Relaxed structures: V3W2

In V3W2, every V atom was replaced by Cr, Nb or Ta. Each began in the structure of V3W2, and the atoms and the lattice relaxed within its symmetry.

V3W2 (C2/m), relaxed in PBEsol (our DFT code):
{"group": "C2/m", "cell": {"a": 12.537, "b": 4.25, "c": 5.321, "beta": 98.57}, "sites": [["V", "4i", 0.0998, 0, 0.4477], ["V", "4i", 0.1, 0, 0.9501], ["V", "4i", 0.2013, 0.5, 0.1501], ["W", "4i", 0.0001, 0.5, 0.7516], ["W", "4i", 0.2018, 0.5, 0.6535]]}

V3W2 (C2/m), relaxed in BEEF-vdW (VASP):
{"group": "C2/m", "cell": {"a": 12.671, "b": 4.312, "c": 5.382, "beta": 98.47}, "sites": [["V", "4i", 0.0996, 0, 0.4482], ["V", "4i", 0.1003, 0, 0.9506], ["V", "4i", 0.2012, 0.5, 0.1495], ["W", "4i", 0, 0.5, 0.2484], ["W", "4i", 0.2018, 0.5, 0.6528]]}

V3W2 (C2/m), relaxed in HSE06 (our DFT code):
{"group": "C2/m", "cell": {"a": 12.367, "b": 4.202, "c": 5.507, "beta": 98.88}, "sites": [["V", "4i", 0.0992, 0, 0.4478], ["V", "4i", 0.0998, 0, 0.95], ["V", "4i", 0.2013, 0.5, 0.1495], ["W", "4i", 0.0002, 0.5, 0.2483], ["W", "4i", 0.2024, 0.5, 0.6535]]}

Cr3W2 (C2/m), relaxed in PBEsol (our DFT code):
{"group": "C2/m", "cell": {"a": 12.248, "b": 4.174, "c": 5.184, "beta": 98.21}, "sites": [["Cr", "4i", 0.1, 0, 0.4501], ["Cr", "4i", 0.1016, 0, 0.9524], ["Cr", "4i", 0.2003, 0.5, 0.1452], ["W", "4i", 0.0018, 0.5, 0.2488], ["W", "4i", 0.2032, 0.5, 0.6538]]}

Cr3W2 (C2/m), relaxed in BEEF-vdW (VASP):
{"group": "C2/m", "cell": {"a": 12.393, "b": 4.225, "c": 5.242, "beta": 98.19}, "sites": [["Cr", "4i", 0.0997, 0, 0.4506], ["Cr", "4i", 0.1017, 0, 0.9526], ["Cr", "4i", 0.2003, 0.5, 0.145], ["W", "4i", 0.0019, 0.5, 0.2489], ["W", "4i", 0.2033, 0.5, 0.6532]]}

Cr3W2 (C2/m), relaxed in HSE06 (our DFT code):
{"group": "C2/m", "cell": {"a": 12.29, "b": 4.178, "c": 5.196, "beta": 98.32}, "sites": [["Cr", "4i", 0.0997, 0, 0.4516], ["Cr", "4i", 0.1022, 0, 0.9523], ["Cr", "4i", 0.1999, 0.5, 0.1432], ["W", "4i", 0.0024, 0.5, 0.2492], ["W", "4i", 0.2039, 0.5, 0.6522]]}

Nb3W2 (C2/m), relaxed in BEEF-vdW (VASP):
{"group": "C2/m", "cell": {"a": 13.441, "b": 4.592, "c": 5.643, "beta": 98.35}, "sites": [["Nb", "4i", 0.0981, 0, 0.9485], ["Nb", "4i", 0.1009, 0, 0.4502], ["Nb", "4i", 0.2006, 0.5, 0.1523], ["W", "4i", 0.0022, 0.5, 0.749], ["W", "4i", 0.1986, 0.5, 0.6494]]}

Nb3W2 (C2/m), relaxed in HSE06 (our DFT code):
{"group": "C2/m", "cell": {"a": 13.214, "b": 4.507, "c": 5.725, "beta": 98.52}, "sites": [["Nb", "4i", 0.0972, 0, 0.9476], ["Nb", "4i", 0.1013, 0, 0.4496], ["Nb", "4i", 0.201, 0.5, 0.1535], ["W", "4i", 0.0028, 0.5, 0.7486], ["W", "4i", 0.1985, 0.5, 0.65]]}

Ta3W2 (C2/m), relaxed in PBEsol (our DFT code):
{"group": "C2/m", "cell": {"a": 13.275, "b": 4.536, "c": 5.617, "beta": 98.43}, "sites": [["Ta", "4i", 0.0975, 0, 0.9454], ["Ta", "4i", 0.1015, 0, 0.4473], ["Ta", "4i", 0.2011, 0.5, 0.1553], ["W", "4i", 0.0022, 0.5, 0.7492], ["W", "4i", 0.1986, 0.5, 0.6525]]}

Ta3W2 (C2/m), relaxed in BEEF-vdW (VASP):
{"group": "C2/m", "cell": {"a": 13.441, "b": 4.593, "c": 5.681, "beta": 98.37}, "sites": [["Ta", "4i", 0.0974, 0, 0.9449], ["Ta", "4i", 0.1015, 0, 0.4468], ["Ta", "4i", 0.2011, 0.5, 0.1557], ["W", "4i", 0.0021, 0.5, 0.7493], ["W", "4i", 0.1985, 0.5, 0.6531]]}

Ta3W2 (C2/m), relaxed in HSE06 (our DFT code):
{"group": "C2/m", "cell": {"a": 13.366, "b": 4.548, "c": 5.663, "beta": 98.57}, "sites": [["Ta", "4i", 0.0967, 0, 0.9431], ["Ta", "4i", 0.1017, 0, 0.4458], ["Ta", "4i", 0.2016, 0.5, 0.1569], ["W", "4i", 0.0025, 0.5, 0.7493], ["W", "4i", 0.1982, 0.5, 0.6539]]}

Nb3W2 (C2/m), held on the lattice of V3W2, relaxed in r2SCAN (our DFT code):
{"group": "C2/m", "cell": {"a": 12.602, "b": 4.264, "c": 5.378, "beta": 98.65}, "sites": [["Nb", "4i", 0.099, 0, 0.9508], ["Nb", "4i", 0.1002, 0, 0.4512], ["Nb", "4i", 0.2003, 0.5, 0.1497], ["W", "4i", 0.0014, 0.5, 0.7495], ["W", "4i", 0.1995, 0.5, 0.6477]]}

Nb3W2 (C2/m), held on the lattice of V3W2, relaxed in PBEsol (our DFT code):
{"group": "C2/m", "cell": {"a": 12.537, "b": 4.25, "c": 5.321, "beta": 98.57}, "sites": [["Nb", "4i", 0.0992, 0, 0.951], ["Nb", "4i", 0.1001, 0, 0.4513], ["Nb", "4i", 0.2003, 0.5, 0.1494], ["W", "4i", 0.0012, 0.5, 0.7496], ["W", "4i", 0.1996, 0.5, 0.6477]]}

Nb3W2 (C2/m), held on the lattice of V3W2, relaxed in BEEF-vdW (VASP):
{"group": "C2/m", "cell": {"a": 12.671, "b": 4.312, "c": 5.382, "beta": 98.47}, "sites": [["Nb", "4i", 0.0991, 0, 0.9508], ["Nb", "4i", 0.1001, 0, 0.4512], ["Nb", "4i", 0.2003, 0.5, 0.1496], ["W", "4i", 0.0012, 0.5, 0.7496], ["W", "4i", 0.1996, 0.5, 0.6479]]}

Nb3W2 (C2/m), held on the lattice of V3W2, relaxed in HSE06 (our DFT code):
{"group": "C2/m", "cell": {"a": 12.367, "b": 4.202, "c": 5.507, "beta": 98.87}, "sites": [["Nb", "4i", 0.0989, 0, 0.9504], ["Nb", "4i", 0.1002, 0, 0.451], ["Nb", "4i", 0.2003, 0.5, 0.1502], ["W", "4i", 0.0015, 0.5, 0.7495], ["W", "4i", 0.1996, 0.5, 0.6482]]}
